Orthorhombic Cs4Ag2AsBi from first principles

Cs4Ag2AsBi was modelled from Cs4Au2AsSb (Amm2) by replacing Au by Ag, then replacing Sb by Bi.

We optimised the atoms and lattice with plane-wave HSE06 in VASP, keeping the symmetry. For comparison we relaxed it with r2SCAN (VASP) and the machine-learned potential MACE-MPA-0+D3(BJ).

Computing times, on virtual CPUs of a shared Intel Xeon server
Method | k-points | One run
HSE06 (VASP) | 3×3×3 | 6.2 min on 12 CPUs
r2SCAN (VASP) | 4×4×4 | 5.3 min on 1 CPU
mTASK (VASP) | 4×4×4 | 4.6 min on 1 CPU
mBJ (VASP) | 4×4×4 | 6 min on 1 CPU
CAM-B3LYP (VASP) | 2×2×2 | 3.2 min on 4 CPUs
MACE-MPA-0+D3(BJ) | n/a | under 1 s on 1 CPU
One run is the wall time to compute the 8-atom cell from scratch, at fixed geometry with those k-points, plus any analysis of its bands, orbitals and charges, which differs between methods. Semilocal runs correct the energies, forces and stresses of HSE06 (VASP) for a coarse k-mesh, and a single run's time leaves them out.

Spin-orbit coupling is left out of the properties listed below, though the crystal holds Bi. The HSE06 k-mesh is coarse, which can put its gap about 0.05 eV off.

Method | Band gap (eV) | Formation energy (eV/atom) | Volume per atom (Å³) | Harmonic-mean electron mass (m_e)
HSE06 | 1.40 | −0.402 | 41.63 | 0.232
r2SCAN | 1.23 | −0.458 | 40.88 | 0.278
MACE-MPA-0+D3(BJ) | n/a | −0.304 | 39.09 | n/a

In HSE06 the gap is direct; the valence edge is mainly Bi p and As p. CAM-B3LYP typically makes a semiconductor's gap 2.5 eV too wide. The hybrid CAM-B3LYP in the program VASP disagrees on the band gap, giving 3.74 eV. mTASK in the program VASP disagrees on the band gap, giving 2.32 eV.

At 0 K, MACE-MPA-0+D3(BJ) finds almost no stiffness against one strain.

The crystal is orthorhombic (Amm2). Its primitive cell in JSON:
{"lattice_angstrom": [[6.8622, 0.0, 0.0], [0.0, 5.7768, 4.201], [0.0, -5.7768, 4.201]], "species": ["As", "Bi", "Cs", "Cs", "Cs", "Cs", "Ag", "Ag"], "fractional": [[0.5, 0.9243, 0.9243], [0.0, 0.4389, 0.4389], [0.0, 0.1719, 0.8449], [0.0, 0.8449, 0.1719], [0.5, 0.4857, 0.1386], [0.5, 0.1386, 0.4857], [0.2755, 0.6839, 0.6839], [0.7245, 0.6839, 0.6839]]}